Relaxed structures: Ta3Cr2

Biaxial strain was applied to Ta3Cr2 in the (001) plane. Positive strain is tensile. The atoms and the rest of the lattice relaxed, so that the only stress is the imposed one.

Ta3Cr2 (I4/mmm), relaxed in BEEF-vdW (VASP):
{"group": "I4/mmm", "cell": {"a": 3.132, "c": 15.91}, "sites": [["Cr", "4e", 0, 0, 0.4018], ["Ta", "2a", 0, 0, 0], ["Ta", "4e", 0, 0, 0.1916]]}

Ta3Cr2 (I4/mmm), +1.2% biaxial strain in the (001) plane, relaxed in r2SCAN (VASP):
{"group": "I4/mmm", "cell": {"a": 3.151, "c": 15.653}, "sites": [["Cr", "4e", 0, 0, 0.4013], ["Ta", "2a", 0, 0, 0], ["Ta", "4e", 0, 0, 0.1913]]}

Ta3Cr2 (I4/mmm), +1.2% biaxial strain in the (001) plane, relaxed in PBEsol (VASP):
{"group": "I4/mmm", "cell": {"a": 3.13, "c": 15.534}, "sites": [["Cr", "4e", 0, 0, 0.4014], ["Ta", "2a", 0, 0, 0], ["Ta", "4e", 0, 0, 0.1922]]}

Ta3Cr2 (I4/mmm), +1.2% biaxial strain in the (001) plane, relaxed in BEEF-vdW (VASP):
{"group": "I4/mmm", "cell": {"a": 3.17, "c": 15.733}, "sites": [["Cr", "4e", 0, 0, 0.4015], ["Ta", "2a", 0, 0, 0], ["Ta", "4e", 0, 0, 0.1919]]}

Ta3Cr2 (I4/mmm), +2.4% biaxial strain in the (001) plane, relaxed in r2SCAN (VASP):
{"group": "I4/mmm", "cell": {"a": 3.188, "c": 15.494}, "sites": [["Cr", "4e", 0, 0, 0.4011], ["Ta", "2a", 0, 0, 0], ["Ta", "4e", 0, 0, 0.1916]]}

Ta3Cr2 (I4/mmm), +2.4% biaxial strain in the (001) plane, relaxed in PBEsol (VASP):
{"group": "I4/mmm", "cell": {"a": 3.167, "c": 15.378}, "sites": [["Cr", "4e", 0, 0, 0.4013], ["Ta", "2a", 0, 0, 0], ["Ta", "4e", 0, 0, 0.1925]]}

Ta3Cr2 (I4/mmm), +2.4% biaxial strain in the (001) plane, relaxed in BEEF-vdW (VASP):
{"group": "I4/mmm", "cell": {"a": 3.208, "c": 15.57}, "sites": [["Cr", "4e", 0, 0, 0.4013], ["Ta", "2a", 0, 0, 0], ["Ta", "4e", 0, 0, 0.1922]]}

Ta3Cr2 (I4/mmm), +3.6% biaxial strain in the (001) plane, relaxed in r2SCAN (VASP):
{"group": "I4/mmm", "cell": {"a": 3.226, "c": 15.346}, "sites": [["Cr", "4e", 0, 0, 0.401], ["Ta", "2a", 0, 0, 0], ["Ta", "4e", 0, 0, 0.1921]]}

Ta3Cr2 (I4/mmm), +3.6% biaxial strain in the (001) plane, relaxed in PBEsol (VASP):
{"group": "I4/mmm", "cell": {"a": 3.204, "c": 15.226}, "sites": [["Cr", "4e", 0, 0, 0.4012], ["Ta", "2a", 0, 0, 0], ["Ta", "4e", 0, 0, 0.193]]}

Ta3Cr2 (I4/mmm), +3.6% biaxial strain in the (001) plane, relaxed in BEEF-vdW (VASP):
{"group": "I4/mmm", "cell": {"a": 3.245, "c": 15.419}, "sites": [["Cr", "4e", 0, 0, 0.4012], ["Ta", "2a", 0, 0, 0], ["Ta", "4e", 0, 0, 0.1927]]}

Ta3Cr2 (I4/mmm), +3.6% biaxial strain in the (001) plane, other dimensions held, relaxed in r2SCAN (VASP):
{"group": "I4/mmm", "cell": {"a": 3.226, "c": 15.826}, "sites": [["Cr", "4e", 0, 0, 0.401], ["Ta", "2a", 0, 0, 0], ["Ta", "4e", 0, 0, 0.1911]]}

Ta3Cr2 (I4/mmm), +3.6% biaxial strain in the (001) plane, other dimensions held, relaxed in PBEsol (VASP):
{"group": "I4/mmm", "cell": {"a": 3.204, "c": 15.704}, "sites": [["Cr", "4e", 0, 0, 0.4013], ["Ta", "2a", 0, 0, 0], ["Ta", "4e", 0, 0, 0.1921]]}

Ta3Cr2 (I4/mmm), +3.6% biaxial strain in the (001) plane, other dimensions held, relaxed in BEEF-vdW (VASP):
{"group": "I4/mmm", "cell": {"a": 3.245, "c": 15.909}, "sites": [["Cr", "4e", 0, 0, 0.4012], ["Ta", "2a", 0, 0, 0], ["Ta", "4e", 0, 0, 0.1918]]}
